Crystal record: Ti2V2C3 (I4/mmm)

This crystal was built from Ti2W2C3 (I4/mmm; itself made from Nb4N3 by substitution) by replacing W by V.

Structure relaxed by r2SCAN in our DFT code. Relaxed separately: PBEsol (our DFT code).

Computing times, on virtual CPUs of a shared AMD EPYC server
Method | k-points | One run
r2SCAN (our DFT code) | 12×12×12 | 55 s on 1 CPU
PBEsol (our DFT code) | 12×12×12 | 38 s on 1 CPU
MS-B86bl (VASP) | 12×12×12 | not given
LAK (VASP) | 12×12×12 | not given
HSE06 (our DFT code) | 10×10×10 | 45 s on 8 CPUs
One run is the wall time to compute the 7-atom cell from scratch, at fixed geometry with those k-points, plus any analysis of its bands, orbitals and charges, which differs between methods.

The formation energy's elemental references include diamond-cubic C. The resistivity is only the part that phonons cause in a perfect, ordered crystal, by the Boltzmann equation with harmonic phonons and no thermal expansion. In tests, half of 74 compounds measured 1.1 to 2 times r2SCAN's value, or 1.2 to 2.1 times PBEsol's, in part from their defects. A quarter measured more, carbides often several times as much, and a few about a third less than was computed. With a mean free path under about 3 nm a real metal's resistivity begins to saturate. That is left out, and may be why PBEsol puts titanium's and vanadium's about 25% high. Vanadium's is 60% high in r2SCAN, which makes its coupling too strong. The mean over directions is the inverse of the mean conductivity, and is near a polycrystal's value.

The crystal is tetragonal (I4/mmm). Its primitive cell in POSCAR format:
Ti2V2C3
1.0
-2.0843 2.0843 4.2975
2.0843 -2.0843 4.2975
2.0843 2.0843 -4.2975
C Ti V
3 2 2
Direct
0.25 0.75 0.5
0.75 0.25 0.5
0 0 0
0 0.5 0.5
0.5 0 0.5
0.7704 0.7704 0
0.2296 0.2296 0

Property | r2SCAN | PBEsol
Formation energy (eV/atom) | −0.739 | −0.674
Volume per atom (Å³) | 10.67 | 10.44
Resistivity from phonons at 300 K (mean over directions), in μΩ cm | 39.1 | 34.7
Bulk modulus (GPa) | n/a | 249

It has no band gap in r2SCAN, and the states at the Fermi level are mainly Ti d and V d. It has none in HSE06 either.

At 0 K, r2SCAN finds no imaginary vibration in a supercell of 448 atoms.